Relaxed structures: BaNi2As2

Films of BaNi2As2 with (100) faces were cut to different thicknesses. Each has the bulk's composition, and bare surfaces. Indices refer to the conventional cell of the ordered crystal (I4/mmm). The in-plane lattice was held at the bulk's, and all atoms relaxed.

BaNi2As2 (I4/mmm), relaxed in PBE (VASP):
{"group": "I4/mmm", "cell": {"a": 4.152, "c": 11.898}, "sites": [["As", "4e", 0, 0, 0.3456], ["Ba", "2a", 0, 0, 0], ["Ni", "4d", 0, 0.5, 0.25]]}

The (100) surface of BaNi2As2 (I4/mmm), 4.2 Å film, relaxed in PBE (VASP):
10
Lattice="11.8949 0 0 0 4.1522 0 0 0 15.0791" pbc="T T F"
As 2.524 2.076 6.007
As 9.371 2.076 6.007
Ni 3.108 0 6.799
Ni 8.786 0 6.799
Ba 0 0 7.32
Ba 5.947 2.076 7.759
Ni 2.839 2.076 8.28
Ni 9.056 2.076 8.28
As 3.424 0 9.072
As 8.471 0 9.072

The (100) surface of BaNi2As2 (I4/mmm), 6.2 Å film, relaxed in PBE (VASP):
15
Lattice="11.8949 0 0 0 4.1522 0 0 0 17.1582" pbc="T T F"
Ba 5.947 2.076 6.256
As 2.188 2.076 6.463
As 9.707 2.076 6.463
Ni 3.077 0 6.85
Ni 8.818 0 6.85
Ba 0 0 8.579
As 4.555 0 8.579
As 7.34 0 8.579
Ni 3.243 2.076 8.579
Ni 8.652 2.076 8.579
Ni 3.077 0 10.308
Ni 8.818 0 10.308
As 2.188 2.076 10.695
As 9.707 2.076 10.695
Ba 5.947 2.076 10.903

The (100) surface of BaNi2As2 (I4/mmm), 8.3 Å film, relaxed in PBE (VASP):
20
Lattice="11.8949 0 0 0 4.1522 0 0 0 19.2373" pbc="T T F"
As 2.457 2.076 6.339
As 9.438 2.076 6.339
Ba 5.947 2.076 6.554
Ni 3.25 0 6.92
Ni 8.644 0 6.92
Ba 0 0 7.822
Ni 3.215 2.076 8.591
Ni 8.68 2.076 8.591
As 4.362 0 8.927
As 7.533 0 8.927
As 1.586 2.076 10.31
As 10.309 2.076 10.31
Ni 2.732 0 10.646
Ni 9.162 0 10.646
Ba 5.947 2.076 11.415
Ni 2.697 2.076 12.317
Ni 9.198 2.076 12.317
Ba 0 0 12.683
As 3.491 0 12.898
As 8.404 0 12.898
